BaCd2SnGe (I4mm)

BaCd2SnGe was modelled from BaAg2Sn2 (I4/mmm) by replacing 50% of the Sn by Ge in an ordered pattern, then replacing Ag by Cd.

We optimised the atoms and lattice with plane-wave r2SCAN in our DFT code, keeping the symmetry. For comparison we relaxed it with PBEsol (our DFT code), the machine-learned potential PET-OMAD-S and the hybrid HSEsol (our DFT code).

Computing times, on virtual CPUs of a shared AMD EPYC server
Method | k-points | One run
r2SCAN (our DFT code) | 10×10×10 | 4.3 min on 1 CPU
r2SCAN (VASP) | 10×10×10 | not given
PBEsol (our DFT code) | 10×10×10 | 2.3 min on 1 CPU
r2SCAN+SOC (our DFT code) | 10×10×10 | 3.7 min on 2 CPUs
HSE06 (our DFT code) | 8×8×8 | 2.2 min on 8 CPUs
HSEsol (our DFT code) | 8×8×8 | 2.5 min on 8 CPUs
PET-OMAD-S | n/a | under 1 s on 1 CPU
One run is the wall time to compute the 5-atom cell from scratch, at fixed geometry with those k-points, plus any analysis of its bands, orbitals and charges, which differs between methods.

HSEsol tends to make a metal's bands too wide and its moments too large, so a GGA is often nearer to measurement. HSEsol is HSE06's screened hybrid on PBEsol in place of PBE. The density of states is a broadened average over interpolated bands, and can be 20% or more from the value at the Fermi level itself.

The crystal is tetragonal, I4mm (No. 107), with a = 4.863 Å, c = 11.580 Å. Its sites are Cd 4b (0, 1/2, 0.2451); Ge 2a (0, 0, 0.6204); Sn 2a (0, 0, 0.3861); Ba 2a (0, 0, 0.0033).

At 0 K, PBEsol finds it unstable, with imaginary vibration at the zone centre (down to 30i cm⁻¹).

Property | Method and value
Formation energy (eV/atom) | r2SCAN gives −0.437, PBEsol gives −0.409, PET-OMAD-S gives −0.405
Volume per atom (Å³) | r2SCAN gives 27.39, PBEsol gives 26.38, PET-OMAD-S gives 26.36, HSEsol gives 26.31
Density of states at E_F (states/eV per atom) | r2SCAN gives 0.23, PBEsol gives 0.35, HSEsol gives 0.18
Highest phonon at Γ (cm⁻¹) | PBEsol gives 193, PET-OMAD-S gives 191

It has no band gap in r2SCAN. It has none in HSE06 or HSEsol either.